Relaxed structures: HfRuPdGa

In HfRuPdGa, one Hf atom in 8 was replaced by Ti or Zr. All runs used one cell of 32 atoms, in which the atoms and the lattice relaxed.

HfRuPdGa (I-4m2), relaxed in PBEsol:
{"group": "I-4m2", "cell": {"a": 4.194, "c": 6.978}, "sites": [["Ga", "2b", 0, 0, 0.5], ["Hf", "2a", 0, 0, 0], ["Pd", "2d", 0, 0.5, 0.75], ["Ru", "2c", 0, 0.5, 0.25]]}

HfRuPdGa (I-4m2), relaxed in r2SCAN+D3(BJ):
{"group": "I-4m2", "cell": {"a": 4.208, "c": 6.945}, "sites": [["Ga", "2b", 0, 0, 0.5], ["Hf", "2a", 0, 0, 0], ["Pd", "2d", 0, 0.5, 0.75], ["Ru", "2c", 0, 0.5, 0.25]]}

Ti substituting for Hf in HfRuPdGa (I-4m2), 1 in 8, relaxed in r2SCAN:
{"group": "I-4m2", "cell": {"a": 8.429, "c": 13.898}, "sites": [["Ga", "2c", 0, 0.5, 0.25], ["Ga", "2d", 0, 0.5, 0.75], ["Ga", "4e", 0, 0, 0.2491], ["Ga", "8g", 0.2475, 0.2475, 0], ["Hf", "2b", 0, 0, 0.5], ["Hf", "4f", 0, 0.5, 0.5003], ["Hf", "8h", 0.25, 0.25, 0.25], ["Pd", "8i", 0, 0.2473, 0.8772], ["Pd", "8i", 0, 0.2508, 0.3753], ["Ru", "8i", 0, 0.245, 0.1221], ["Ru", "8i", 0, 0.2497, 0.6252], ["Ti", "2a", 0, 0, 0]]}

Ti substituting for Hf in HfRuPdGa (I-4m2), 1 in 8, relaxed in PBEsol:
{"group": "I-4m2", "cell": {"a": 8.362, "c": 13.905}, "sites": [["Ga", "2c", 0, 0.5, 0.25], ["Ga", "2d", 0, 0.5, 0.75], ["Ga", "4e", 0, 0, 0.2494], ["Ga", "8g", 0.2475, 0.2475, 0], ["Hf", "2b", 0, 0, 0.5], ["Hf", "4f", 0, 0.5, 0.5002], ["Hf", "8h", 0.2499, 0.2501, 0.75], ["Pd", "8i", 0, 0.2472, 0.8772], ["Pd", "8i", 0, 0.2508, 0.3752], ["Ru", "8i", 0, 0.2449, 0.1222], ["Ru", "8i", 0, 0.2498, 0.6251], ["Ti", "2a", 0, 0, 0]]}

Zr substituting for Hf in HfRuPdGa (I-4m2), 1 in 8, relaxed in r2SCAN:
{"group": "I-4m2", "cell": {"a": 8.457, "c": 13.971}, "sites": [["Ga", "2c", 0, 0.5, 0.25], ["Ga", "2d", 0, 0.5, 0.75], ["Ga", "4e", 0, 0, 0.25], ["Ga", "8g", 0.2497, 0.2497, 0.5], ["Hf", "2b", 0, 0, 0.5], ["Hf", "4f", 0, 0.5, 0.5003], ["Hf", "8h", 0.2497, 0.2503, 0.25], ["Pd", "8i", 0, 0.25, 0.3752], ["Pd", "8i", 0, 0.2509, 0.874], ["Ru", "8i", 0, 0.2498, 0.6251], ["Ru", "8i", 0, 0.2509, 0.1255], ["Zr", "2a", 0, 0, 0]]}

Zr substituting for Hf in HfRuPdGa (I-4m2), 1 in 8, relaxed in PBEsol:
{"group": "I-4m2", "cell": {"a": 8.39, "c": 13.974}, "sites": [["Ga", "2c", 0, 0.5, 0.25], ["Ga", "2d", 0, 0.5, 0.75], ["Ga", "4e", 0, 0, 0.2499], ["Ga", "8g", 0.2499, 0.2499, 0.5], ["Hf", "2b", 0, 0, 0.5], ["Hf", "4f", 0, 0.5, 0.5003], ["Hf", "8h", 0.2498, 0.2502, 0.25], ["Pd", "8i", 0, 0.25, 0.3752], ["Pd", "8i", 0, 0.2507, 0.8741], ["Ru", "8i", 0, 0.2498, 0.6251], ["Ru", "8i", 0, 0.2507, 0.1254], ["Zr", "2a", 0, 0, 0]]}

Zr substituting for Hf in HfRuPdGa (I-4m2), 1 in 8, relaxed in r2SCAN+D3(BJ):
{"group": "I-4m2", "cell": {"a": 8.419, "c": 13.903}, "sites": [["Ga", "2c", 0, 0.5, 0.25], ["Ga", "2d", 0, 0.5, 0.75], ["Ga", "4e", 0, 0, 0.25], ["Ga", "8g", 0.2497, 0.2497, 0.5], ["Hf", "2b", 0, 0, 0.5], ["Hf", "4f", 0, 0.5, 0.5003], ["Hf", "8h", 0.2497, 0.2503, 0.25], ["Pd", "8i", 0, 0.25, 0.3752], ["Pd", "8i", 0, 0.2509, 0.874], ["Ru", "8i", 0, 0.2498, 0.6251], ["Ru", "8i", 0, 0.2508, 0.1255], ["Zr", "2a", 0, 0, 0]]}
